Relaxed structures: Nb3RuCN2

In Nb3RuCN2 at 6 GPa, every Ru atom was replaced by Cr or Ta. Each began in the structure of Nb3RuCN2, and the atoms and the lattice relaxed at 6 GPa within its symmetry.

Nb3RuCN2 (I4mm), at 6 GPa, relaxed in PBE (VASP):
{"group": "I4mm", "cell": {"a": 4.367, "c": 8.525}, "sites": [["C", "2a", 0, 0, 0.004], ["N", "4b", 0, 0.5, 0.2464], ["Nb", "2a", 0, 0, 0.7503], ["Nb", "4b", 0, 0.5, 0.4943], ["Ru", "2a", 0, 0, 0.2643]]}

Nb3RuCN2 (I4mm), at 6 GPa, relaxed in AM05 (SIESTA):
{"group": "I4mm", "cell": {"a": 4.333, "c": 8.466}, "sites": [["C", "2a", 0, 0, 0.005], ["N", "4b", 0, 0.5, 0.2461], ["Nb", "2a", 0, 0, 0.7508], ["Nb", "4b", 0, 0.5, 0.494], ["Ru", "2a", 0, 0, 0.264]]}

Nb3CrCN2 (I4mm), at 6 GPa, spin-polarized, relaxed in PBE (VASP):
{"group": "I4mm", "cell": {"a": 4.328, "c": 8.574}, "sites": [["C", "2a", 0, 0, 0.0047], ["Cr", "2a", 0, 0, 0.2351], ["N", "4b", 0, 0.5, 0.2512], ["Nb", "2a", 0, 0, 0.7577], ["Nb", "4b", 0, 0.5, 0]]}

Nb3CrCN2 (I4mm), at 6 GPa, spin-polarized, relaxed in AM05 (SIESTA):
{"group": "I4mm", "cell": {"a": 4.291, "c": 8.503}, "sites": [["C", "2a", 0, 0, 0.0053], ["Cr", "2a", 0, 0, 0.2345], ["N", "4b", 0, 0.5, 0.2513], ["Nb", "2a", 0, 0, 0.7576], ["Nb", "4b", 0, 0.5, 0.0001]]}

Nb3TaCN2 (I4mm), at 6 GPa, relaxed in PBE (VASP):
{"group": "I4mm", "cell": {"a": 4.391, "c": 8.679}, "sites": [["C", "2a", 0, 0, 0.0017], ["N", "4b", 0, 0.5, 0.2489], ["Nb", "2a", 0, 0, 0.7574], ["Nb", "4b", 0, 0.5, 0.4995], ["Ta", "2a", 0, 0, 0.2441]]}

Nb3TaCN2 (I4mm), at 6 GPa, relaxed in AM05 (SIESTA):
{"group": "I4mm", "cell": {"a": 4.356, "c": 8.613}, "sites": [["C", "2a", 0, 0, 0.002], ["N", "4b", 0, 0.5, 0.2489], ["Nb", "2a", 0, 0, 0.7569], ["Nb", "4b", 0, 0.5, 0.4995], ["Ta", "2a", 0, 0, 0.2444]]}
